Ca2PbCl6 (P-31m)

Ca2PbCl6 was built from Ca2PbI6 (P-31m) by replacing I by Cl.

How was it computed?
VASP relaxed the cell in HSE06+D3, with PBE PAW potentials (Cl, Ca_sv, Pb_d), a 450 eV cutoff, Gaussian smearing of 0.02 eV, 25% exact exchange screened at 0.2 1/Å, and energies, forces and stresses corrected to twice the k-points along each axis by r2SCAN's change. A copy was also relaxed with r2SCAN+D3(BJ) (VASP) and the machine-learned potential PET-OMat-S+D3(BJ).

Computing times, on virtual CPUs of a shared Intel Xeon server
Method | k-points | One run
HSE06+D3 (VASP) | 2×2×2 | not given
r2SCAN+D3(BJ) (VASP) | 4×4×4 | not given
r2SCAN (GPAW) | 4×4×4 | 7.5 min on 2 CPUs
DD-r2SCANH (VASP) | 2×2×2 | not given
PET-OMat-S+D3(BJ) | n/a | under 1 s on 1 CPU
One run is the wall time to compute the 9-atom cell from scratch, at fixed geometry with those k-points, plus any analysis of its bands, orbitals and charges, which differs between methods. One run of DD-r2SCANH (VASP) leaves out the run for its permittivity. Semilocal runs correct the energies, forces and stresses of HSE06+D3 (VASP) for a coarse k-mesh, and a single run's time leaves them out.

Spin-orbit coupling is left out of the properties listed below, though the crystal holds Pb. HSE06+D3 (VASP): In tests on layered crystals, this functional mostly had a layer's own lattice within 1%, but put the layers 2 to 3% too far apart. The HSE06+D3 k-mesh is coarse, which can put its gap about 0.1 eV off.

Where are the atoms?
data_Ca2PbCl6
_symmetry_space_group_name_H-M 'P-31m'
_symmetry_Int_Tables_number 162
_cell_length_a 7.261
_cell_length_b 7.261
_cell_length_c 5.878
_cell_angle_alpha 90
_cell_angle_beta 90
_cell_angle_gamma 120
loop_
_atom_site_label
_atom_site_fract_x
_atom_site_fract_y
_atom_site_fract_z
Ca1 0.3333 0.6667 0
Cl1 0 0.3479 0.2404
Pb1 0 0 0

What is known of its stability?
At 0 K, rev-vdW-DF2 in the program Quantum ESPRESSO finds a vibration that is very soft or unstable.

What does the calculation predict?
Method | Band gap (eV) | Formation energy (eV/atom) | Volume per atom (Å³) | Bulk modulus (GPa)
HSE06+D3 | 5.09 | n/a | 29.82 | 15
r2SCAN+D3(BJ) | 4.45 | −2.292 | 28.75 | 18
PET-OMat-S+D3(BJ) | n/a | −2.259 | 28.73 | 17

In HSE06+D3 the gap is direct; the valence edge is mainly Cl p; the conduction edge is mainly Pb p. The hybrid DD-r2SCANH in the program VASP disagrees on the band gap, giving 6.44 eV. Local-orbital PBEsol+D3(BJ) in the program SIESTA disagrees on the volume per atom, giving 26.62 Å³.